Relaxed structures: Si2GeSn

In Si2GeSn, one Si atom in 16 (next to 2 Ge and 2 Si) was replaced by Mn or In. All runs used one cell of 32 atoms, in which the atoms and the lattice relaxed.

Mn substituting for Si (next to 2 Ge and 2 Si) in Si2GeSn (Pmm2), 1 in 16, spin-polarized, relaxed in PBEsol (GPAW):
{"group": "Fmm2", "cell": {"a": 16.221, "b": 16.456, "c": 11.471}, "sites": [["Ge", "8c", 0, 0.1212, 0.3827], ["Ge", "8c", 0, 0.1288, 0.9027], ["Ge", "16e", 0.2485, 0.1248, 0.3874], ["Mn", "4a", 0, 0, 0.0017], ["Si", "4a", 0, 0, 0.5017], ["Si", "8b", 0.25, 0.25, 0.0023], ["Si", "8c", 0, 0.2428, 0.5009], ["Si", "8d", 0.1212, 0, 0.6178], ["Si", "8d", 0.1293, 0, 0.1017], ["Si", "8d", 0.2434, 0, 0.5025], ["Si", "16e", 0.1245, 0.2483, 0.6135], ["Sn", "16e", 0.1225, 0.1252, 0.7523], ["Sn", "16e", 0.1253, 0.1232, 0.2406]]}

In substituting for Si (next to 2 Ge and 2 Si) in Si2GeSn (Pmm2), 1 in 16, relaxed in PBEsol (GPAW):
{"group": "Fmm2", "cell": {"a": 16.313, "b": 16.408, "c": 11.639}, "sites": [["Ge", "8c", 0, 0.1224, 0.3849], ["Ge", "8c", 0, 0.1329, 0.8826], ["Ge", "16e", 0.2494, 0.1255, 0.8889], ["In", "4a", 0, 0, 0.0048], ["Si", "4a", 0, 0, 0.5021], ["Si", "8b", 0.25, 0.25, 0.0026], ["Si", "8c", 0, 0.2462, 0.4998], ["Si", "8d", 0.1222, 0, 0.6144], ["Si", "8d", 0.1352, 0, 0.119], ["Si", "8d", 0.2455, 0, 0.5039], ["Si", "16e", 0.1253, 0.2498, 0.1112], ["Sn", "16e", 0.1253, 0.1265, 0.7464], ["Sn", "16e", 0.127, 0.1258, 0.2481]]}
